NaAg3Te4O14 (C2/m)

NaAg3Te4O14 was built from Ag2Te2O7 (Imma) by replacing 25% of the Ag by Na in an ordered pattern.

How was it computed?
The geometry is from r2SCAN (VASP, 520 eV cutoff) under symmetry constraints. Single-point runs followed with the hybrid HSE06 (VASP). Values from PBEsol (VASP) follow a separate relaxation.

Computing times, on virtual CPUs of a shared Intel Xeon server
Method | k-points | One run
r2SCAN (VASP) | 6×6×6 | not given
r2SCAN (GPAW) | 6×6×6 | 36 min on 8 CPUs
PBEsol (VASP) | 6×6×6 | not given
HSE06 (VASP) | 6×6×6 | not given
One run is the wall time to compute the 22-atom cell from scratch, at fixed geometry with those k-points, plus any analysis of its bands, orbitals and charges, which differs between methods. HSE06 (VASP) takes its exact exchange from every second k-point along each axis.

Spin-orbit coupling is left out of the properties listed below, though the crystal holds Te.

What does the calculation predict?
Method | Band gap (eV) | Formation energy (eV/atom) | Volume per atom (Å³)
r2SCAN | 0.00 | −0.993 | 12.68
HSE06 | 0.70 | n/a | n/a
PBEsol | 0.00 | −0.893 | 12.84

It has no band gap in r2SCAN.

What is known of its stability?
At 0 K, the machine-learned potential SevenNet-0 finds no imaginary vibration at the zone centre.

Where are the atoms?
The crystal is monoclinic (C2/m). Its primitive cell in fractional coordinates:
a, b, c = 7.31, 7.281, 7.281 Å; α, β, γ = 120.22°, 92.06°, 117.31°
O 0.0842 0.8391 0.2451
O 0.9158 0.1609 0.7549
O 0.3633 0.2821 0.0812
O 0.6367 0.7179 0.9188
O 0.6972 0.2861 0.4111
O 0.3028 0.7139 0.5889
O 0.6922 0.7718 0.3263
O 0.3078 0.2282 0.6737
O 0.9636 0.3728 0.1787
O 0.0364 0.6272 0.8213
O 0.3078 0.634 0.0795
O 0.6922 0.366 0.9205
O 0.0364 0.2151 0.4092
O 0.9636 0.7849 0.5908
Na 0 0 0
Ag 0.5 0 0.5
Ag 0.5 0.5 0.5
Ag 0.5 0 0
Te 0.5 0.5 0
Te 0 0.5 0.5
Te 0 0 0.5
Te 0 0.5 0

Na has 8 O at 2.30 to 2.76 Å; Ag has 8 O at 2.35 to 2.87 Å; Te has 6 O at 1.84 to 2.00 Å.